Relaxed structures: ZnSiN2

In ZnSiN2, every N atom was replaced by P, As or Sb. Each began in the structure of ZnSiN2, and the atoms and the lattice relaxed within its symmetry.

ZnSiN2 (Pna21), relaxed in vdW-DF2 (VASP):
{"group": "Pna2_1", "cell": {"a": 5.352, "b": 6.409, "c": 5.146}, "sites": [["N", "4a", 0.0531, 0.5958, 0.3434], ["N", "4a", 0.111, 0.1547, 0.4082], ["Si", "4a", 0.0709, 0.6251, 0.0007], ["Zn", "4a", 0.0841, 0.125, 0.9999]]}

ZnSiP2 (Pna21), relaxed in r2SCAN (our DFT code):
{"group": "Pna2_1", "cell": {"a": 6.458, "b": 7.568, "c": 6.203}, "sites": [["P", "4a", 0.0713, 0.6186, 0.3659], ["P", "4a", 0.094, 0.1316, 0.3836], ["Si", "4a", 0.0753, 0.6262, 0.0001], ["Zn", "4a", 0.0879, 0.1238, 0.0025]]}

ZnSiP2 (Pna21), relaxed in vdW-DF2 (VASP):
{"group": "Pna2_1", "cell": {"a": 6.632, "b": 7.78, "c": 6.377}, "sites": [["P", "4a", 0.0694, 0.6166, 0.3638], ["P", "4a", 0.0959, 0.1334, 0.3858], ["Si", "4a", 0.0742, 0.6261, 0.9999], ["Zn", "4a", 0.0889, 0.1242, 0.0028]]}

ZnSiAs2 (Pna21), relaxed in vdW-DF2 (VASP):
{"group": "Pna2_1", "cell": {"a": 7.012, "b": 8.199, "c": 6.732}, "sites": [["As", "4a", 0.0708, 0.6197, 0.3669], ["As", "4a", 0.0934, 0.1298, 0.3829], ["Si", "4a", 0.0749, 0.6264, 0], ["Zn", "4a", 0.0912, 0.1241, 0.0024]]}

ZnSiSb2 (Pna21), relaxed in vdW-DF2 (VASP):
{"group": "Pna2_1", "cell": {"a": 7.635, "b": 8.881, "c": 7.318}, "sites": [["Sb", "4a", 0.0753, 0.6228, 0.3706], ["Sb", "4a", 0.0914, 0.1257, 0.3788], ["Si", "4a", 0.0754, 0.627, 0.0003], ["Zn", "4a", 0.0898, 0.1243, 0.0025]]}
